Monoclinic Pt4CuGa from first principles

The starting structure is a calculated one from the Alexandria database (agm005815460).

How was it computed?
r2SCAN: meta-GGA DFT (our DFT code), gave the structure
HSE06: hybrid DFT (our DFT code), at the r2SCAN geometry
PBEsol: plane-wave DFT (our DFT code), relaxed for itself
PET-MAD-S 1.6: machine-learned potential, relaxed for itself

Computing times, on virtual CPUs of a shared AMD EPYC server
Method | k-points | One run
r2SCAN (our DFT code) | 13×7×13 | 93 s on 2 CPUs
r2SCAN (VASP) | 13×7×13 | not given
PBEsol (our DFT code) | 13×7×13 | 2.2 min on 1 CPU
r2SCAN+SOC (our DFT code) | 13×7×13 | 4.7 min on 4 CPUs
HSE06 (our DFT code) | 12×7×12 | 3.2 min on 12 CPUs
PET-MAD-S 1.6 | n/a | under 1 s on 1 CPU
One run is the wall time to compute the 6-atom cell from scratch, at fixed geometry with those k-points, plus any analysis of its bands, orbitals and charges, which differs between methods.

HSE06 tends to make a metal's bands too wide and its moments too large, so a GGA is often nearer to measurement. The density of states is a broadened average over interpolated bands, and can be 20% or more from the value at the Fermi level itself.

What does the calculation predict?
Property | Method and value
Formation energy (eV/atom) | r2SCAN gives −0.356, PBEsol gives −0.329, PET-MAD-S 1.6 gives −0.341
Volume per atom (Å³) | r2SCAN gives 14.37, PBEsol gives 14.17, PET-MAD-S 1.6 gives 14.45
Bulk modulus (GPa) | PBEsol gives 243, PET-MAD-S 1.6 gives 199
Density of states at E_F (states/eV per atom) | r2SCAN gives 0.45, HSE06 gives 0.33, PBEsol gives 0.49
Shear modulus (GPa) | PBEsol gives 74, PET-MAD-S 1.6 gives 66
Debye temperature from elasticity (K) | PBEsol gives 282, PET-MAD-S 1.6 gives 266
Highest phonon at Γ (cm⁻¹) | PBEsol gives 237, PET-MAD-S 1.6 gives 229

It has no band gap in r2SCAN, and the states at the Fermi level are mainly Pt d. It has none in HSE06 either.

What is known of its stability?
At 0 K, PBEsol finds no imaginary vibration at the zone centre.

Where are the atoms?
Monoclinic, C2/m (No. 12), with a = 11.388 Å, b = 2.807 Å, c = 5.565 Å, β = 104.2°
Cu 2a (0, 0, 0)
Ga 2c (0, 0, 1/2)
Pt 4i (0.3435, 0, 0.172), 4i (0.6568, 0, 0.329)